Relaxed structures: HfO2

In HfO2, every Hf atom was replaced by Ge, Nb or W. Each began in the structure of HfO2, and the atoms and the lattice relaxed within its symmetry.

WO2 (P42/mnm), relaxed in PBE (VASP):
{"group": "P4_2/mnm", "cell": {"a": 5.006, "c": 2.711}, "sites": [["O", "4f", 0.2197, 0.7803, 0.5], ["W", "2a", 0, 0, 0]]}

NbO2 (P42/mnm), held on the lattice of HfO2, relaxed in PBE (VASP):
{"group": "P4_2/mnm", "cell": {"a": 4.86, "c": 3.224}, "sites": [["Nb", "2a", 0, 0, 0], ["O", "4f", 0.1986, 0.8014, 0.5]]}
